Relaxed structures: Ba2Sc2Sb2P

One point defect at a time was put into Ba2Sc2Sb2P: P-on-Sb antisite; Sc-on-Sb antisite. The perfect cell has 35 atoms. Its lattice was held, and the atoms relaxed.

Ba2Sc2Sb2P (I4/mmm), relaxed in r2SCAN+SOC:
{"group": "I4/mmm", "cell": {"a": 4.98, "c": 17.727}, "sites": [["Ba", "4e", 0, 0, 0.1734], ["P", "2a", 0, 0, 0], ["Sb", "4e", 0, 0, 0.3835], ["Sc", "4c", 0, 0.5, 0]]}

A neutral P-on-Sb antisite in Ba2Sc2Sb2P (I4/mmm), 35-atom cell, relaxed in r2SCAN:
{"group": "I4", "cell": {"a": 11.137, "c": 17.728}, "sites": [["Ba", "2a", 0, 0, 0.4285], ["Ba", "2a", 0, 0, 0.7775], ["Ba", "8c", 0.0983, 0.2975, 0.2726], ["Ba", "8c", 0.1014, 0.3023, 0.9261], ["P", "2a", 0, 0, 0.601], ["P", "2a", 0, 0, 0.9988], ["P", "8c", 0.1006, 0.2994, 0.1], ["Sb", "2a", 0, 0, 0.2165], ["Sb", "8c", 0.0962, 0.2995, 0.7183], ["Sb", "8c", 0.1023, 0.3026, 0.4828], ["Sc", "4b", 0, 0.5, 0.1001], ["Sc", "8c", 0.0924, 0.8137, 0.09], ["Sc", "8c", 0.1149, 0.8072, 0.6045]]}

A neutral P-on-Sb antisite in Ba2Sc2Sb2P (I4/mmm), 35-atom cell, relaxed in PBEsol:
{"group": "I4", "cell": {"a": 11.0, "c": 17.432}, "sites": [["Ba", "2a", 0, 0, 0.4279], ["Ba", "2a", 0, 0, 0.777], ["Ba", "8c", 0.0979, 0.2979, 0.2732], ["Ba", "8c", 0.1011, 0.301, 0.9262], ["P", "2a", 0, 0, 0.6008], ["P", "2a", 0, 0, 0.9992], ["P", "8c", 0.1, 0.2997, 0.1004], ["Sb", "2a", 0, 0, 0.2161], ["Sb", "8c", 0.0986, 0.2995, 0.7165], ["Sb", "8c", 0.1009, 0.3016, 0.484], ["Sc", "4b", 0, 0.5, 0.0995], ["Sc", "8c", 0.0936, 0.8122, 0.0909], ["Sc", "8c", 0.1078, 0.8033, 0.6038]]}

A neutral P-on-Sb antisite in Ba2Sc2Sb2P (I4/mmm), 35-atom cell, relaxed in r2SCAN+SOC:
{"group": "I4", "cell": {"a": 11.136, "c": 17.727}, "sites": [["Ba", "2a", 0, 0, 0.2284], ["Ba", "2a", 0, 0, 0.5775], ["Ba", "8c", 0.0983, 0.2975, 0.0727], ["Ba", "8c", 0.1014, 0.3023, 0.7261], ["P", "2a", 0, 0, 0.4009], ["P", "2a", 0, 0, 0.7987], ["P", "8c", 0.1006, 0.2995, 0.9], ["Sb", "2a", 0, 0, 0.0165], ["Sb", "8c", 0.0961, 0.2996, 0.5184], ["Sb", "8c", 0.1024, 0.3026, 0.2827], ["Sc", "4b", 0, 0.5, 0.4001], ["Sc", "8c", 0.0923, 0.8137, 0.89], ["Sc", "8c", 0.1153, 0.8074, 0.4046]]}

A neutral Sc-on-Sb antisite in Ba2Sc2Sb2P (I4/mmm), 35-atom cell, relaxed in r2SCAN:
{"group": "I4", "cell": {"a": 11.137, "c": 17.728}, "sites": [["Ba", "2a", 0, 0, 0.4226], ["Ba", "2a", 0, 0, 0.7704], ["Ba", "8c", 0.0976, 0.2929, 0.9258], ["Ba", "8c", 0.1005, 0.3011, 0.2734], ["P", "2a", 0, 0, 0.5964], ["P", "8c", 0.0991, 0.2977, 0.0975], ["Sb", "2a", 0, 0, 0.2055], ["Sb", "8c", 0.0941, 0.3002, 0.7168], ["Sb", "8c", 0.0977, 0.299, 0.4816], ["Sc", "2a", 0, 0, 0.0193], ["Sc", "4b", 0, 0.5, 0.0991], ["Sc", "8c", 0.0853, 0.7919, 0.597], ["Sc", "8c", 0.1141, 0.7732, 0.1048]]}

A neutral Sc-on-Sb antisite in Ba2Sc2Sb2P (I4/mmm), 35-atom cell, relaxed in PBEsol:
{"group": "I4", "cell": {"a": 11.0, "c": 17.432}, "sites": [["Ba", "2a", 0, 0, 0.4227], ["Ba", "2a", 0, 0, 0.7739], ["Ba", "8c", 0.1013, 0.304, 0.9238], ["Ba", "8c", 0.1025, 0.3017, 0.2731], ["P", "2a", 0, 0, 0.5977], ["P", "8c", 0.0988, 0.2971, 0.0957], ["Sb", "2a", 0, 0, 0.2021], ["Sb", "8c", 0.0934, 0.2986, 0.7159], ["Sb", "8c", 0.0992, 0.2983, 0.4829], ["Sc", "2a", 0, 0, 0.02], ["Sc", "4b", 0, 0.5, 0.0998], ["Sc", "8c", 0.0921, 0.7956, 0.5981], ["Sc", "8c", 0.1115, 0.7776, 0.1065]]}

A neutral Sc-on-Sb antisite in Ba2Sc2Sb2P (I4/mmm), 35-atom cell, relaxed in r2SCAN+SOC:
{"group": "I4", "cell": {"a": 11.136, "c": 17.727}, "sites": [["Ba", "2a", 0, 0, 0.2227], ["Ba", "2a", 0, 0, 0.5705], ["Ba", "8c", 0.0976, 0.293, 0.7258], ["Ba", "8c", 0.1005, 0.3011, 0.0734], ["P", "2a", 0, 0, 0.3965], ["P", "8c", 0.0991, 0.2977, 0.8975], ["Sb", "2a", 0, 0, 0.0055], ["Sb", "8c", 0.0942, 0.3002, 0.5168], ["Sb", "8c", 0.0976, 0.2989, 0.2816], ["Sc", "2a", 0, 0, 0.8191], ["Sc", "4b", 0, 0.5, 0.3991], ["Sc", "8c", 0.0852, 0.7919, 0.397], ["Sc", "8c", 0.1141, 0.7732, 0.9048]]}
